Relaxed structures: TaWS3Se

In TaWS3Se, one Ta atom in 4 was replaced by V, Nb or In. All runs used one cell of 24 atoms, in which the atoms and the lattice relaxed.

V substituting for Ta in TaWS3Se (P3m1), 1 in 4, spin-polarized, relaxed in PBE+D3(BJ) (VASP):
{"group": "P3m1", "cell": {"a": 6.487, "c": 12.127}, "sites": [["S", "1a", 0, 0, 0.1171], ["S", "1b", "1/3", "2/3", 0.6232], ["S", "1b", "1/3", "2/3", 0.8812], ["S", "3d", 0.0001, 0.5, 0.117], ["S", "3d", 0.3236, 0.1618, 0.8798], ["S", "3d", 0.3241, 0.162, 0.6243], ["Se", "1a", 0, 0, 0.3837], ["Se", "3d", 0.5001, 0.0001, 0.3839], ["Ta", "3d", 0.502, 0.004, 0.7524], ["V", "1a", 0, 0, 0.7519], ["W", "1b", "1/3", "2/3", 0.2427], ["W", "3d", 0.3334, 0.1667, 0.2426]]}

Nb substituting for Ta in TaWS3Se (P3m1), 1 in 4, relaxed in PBE+D3(BJ) (VASP):
{"group": "P3m1", "cell": {"a": 6.519, "c": 12.156}, "sites": [["Nb", "1a", 0, 0, 0.752], ["S", "1a", 0, 0, 0.118], ["S", "1b", "1/3", "2/3", 0.6233], ["S", "1b", "1/3", "2/3", 0.8807], ["S", "3d", 0, 0.5, 0.118], ["S", "3d", 0.3333, 0.1666, 0.8824], ["S", "3d", 0.3333, 0.1667, 0.6216], ["Se", "1a", 0, 0, 0.3831], ["Se", "3d", 0.0001, 0.5, 0.3832], ["Ta", "3d", 0.5019, 0.0037, 0.7521], ["W", "1b", "1/3", "2/3", 0.2428], ["W", "3d", 0.3334, 0.1667, 0.2428]]}

In substituting for Ta in TaWS3Se (P3m1), 1 in 4, relaxed in PBE+D3(BJ) (VASP):
{"group": "P3m1", "cell": {"a": 6.588, "c": 12.19}, "sites": [["In", "1a", 0, 0, 0.7523], ["S", "1a", 0, 0, 0.1187], ["S", "1b", "1/3", "2/3", 0.6274], ["S", "1b", "1/3", "2/3", 0.8777], ["S", "3d", 0.0005, 0.5003, 0.1189], ["S", "3d", 0.3489, 0.1744, 0.8871], ["S", "3d", 0.349, 0.1745, 0.6175], ["Se", "1a", 0, 0, 0.3814], ["Se", "3d", 0.0002, 0.5001, 0.3814], ["Ta", "3d", 0.5071, 0.0142, 0.7528], ["W", "1b", "1/3", "2/3", 0.2424], ["W", "3d", 0.3334, 0.1667, 0.2423]]}
